Computed properties of SrSb3 (C2/m)

SrSb3 was derived from BaP3 (C2/m) by replacing Ba by Sr, then replacing P by Sb.

The geometry is from r2SCAN (our DFT code, 500 eV cutoff) under symmetry constraints. Single-point runs followed with LDA (VASP). Values from PBEsol (our DFT code) and the machine-learned potential MACE-MPA-0 follow a separate relaxation.

Computing times, on virtual CPUs of a shared AMD EPYC server
Method | k-points | One run
r2SCAN (our DFT code) | 6×6×9 | 1.8 min on 2 CPUs
PBEsol (our DFT code) | 6×6×9 | 1.9 min on 1 CPU
LDA (VASP) | 6×6×9 | not given
r2SCAN+SOC (our DFT code) | 6×6×9 | 2.1 min on 6 CPUs
HSE06 (our DFT code) | 6×6×9 | 94 s on 12 CPUs
MACE-MPA-0 | n/a | under 1 s on 1 CPU
One run is the wall time to compute the 8-atom cell from scratch, at fixed geometry with those k-points, plus any analysis of its bands, orbitals and charges, which differs between methods.

The density of states is a broadened average over interpolated bands, and can be 20% or more from the value at the Fermi level itself.

Property | r2SCAN | PBEsol | MACE-MPA-0 | LDA
Formation energy (eV/atom) | −0.543 | −0.432 | −0.439 | n/a
Volume per atom (Å³) | 34.22 | 32.23 | 34.76 | n/a
Bulk modulus (GPa) | n/a | 34 | 32 | n/a
Density of states at E_F (states/eV per atom) | 0.06 | 0.15 | n/a | 0.13
Shear modulus (GPa) | n/a | 15 | 11 | n/a
Debye temperature from elasticity (K) | n/a | 167 | 149 | n/a
Highest phonon at Γ (cm⁻¹) | 169 | 166 | 147 | n/a

It has no band gap in r2SCAN, and the states at the Fermi level are mainly Sb p.

At 0 K, r2SCAN finds no imaginary vibration at the zone centre, though MACE-MPA-0 finds a vibration that is very soft or unstable.

data_SrSb3
_symmetry_space_group_name_H-M 'C2/m'
_symmetry_Int_Tables_number 12
_cell_length_a 13.067
_cell_length_b 8.755
_cell_length_c 5.187
_cell_angle_alpha 90
_cell_angle_beta 112.7
_cell_angle_gamma 90
loop_
_atom_site_label
_atom_site_fract_x
_atom_site_fract_y
_atom_site_fract_z
Sb1 0.6141 0 0.0486
Sb2 0.3941 0.262 0.2769
Sr1 0.1806 0 0.2949